Crystal record: Ba2SrPbTe3S (Pm)

Ba2SrPbTe3S was derived from Ba2SrPbSe4 (P2/m) by replacing Se by Te, then replacing 25% of the Te by S in an ordered pattern.

Structure relaxed by r2SCAN in a DFT program. Also run on that structure: the hybrid HSE06. Relaxed separately: PBEsol.

Computing times, on virtual CPUs of a shared AMD EPYC server
Method | k-points | One run
r2SCAN | 3×5×3 | 60 s on 1 CPU
PBEsol | 3×5×3 | 43 s on 1 CPU
HSE06 | 2×3×2 | 59 s on 1 CPU
One run is the wall time to compute the 8-atom cell from scratch, at fixed geometry with those k-points, plus any analysis of its bands, orbitals and charges, which differs between methods.

Spin-orbit coupling is left out of the properties listed below, though the crystal holds Pb and Te. The formation energy's elemental references include the S8 molecule.

Band gap (eV): r2SCAN gives 2.32, HSE06 gives 2.63, PBEsol gives 1.84
Formation energy (eV/atom): r2SCAN gives −1.740, PBEsol gives −1.475
Volume per atom (Å³): r2SCAN gives 37.91, PBEsol gives 36.10
Mean static permittivity: r2SCAN gives 15.8, PBEsol gives 16.8
Bulk modulus (GPa): PBEsol gives 34

In r2SCAN the valence edge is mainly Te p; the conduction edge is mainly Ba d and Sr d.

At 0 K, r2SCAN finds no imaginary vibration at the zone centre. Its r2SCAN energy of mixing from Ba2SrPbTe4 and Ba2SrPbS4 in the P2/m structure is +23 meV/atom.

{"space_group": "Pm (No. 6)", "abc_angstrom": [8.257, 4.682, 8.345], "angles": [90, 109.95, 90], "sites": [["S", "1a", 0.2466, 0, 0.7739], ["Te", "1a", 0.7371, 0, 0.2494], ["Te", "1b", 0.265, 0.5, 0.2555], ["Te", "1b", 0.7296, 0.5, 0.7393], ["Sr", "1b", 0.4754, 0.5, 0.9778], ["Ba", "1a", 0.0035, 0, 0.9941], ["Ba", "1b", 0.0287, 0.5, 0.527], ["Pb", "1a", 0.5141, 0, 0.4831]]}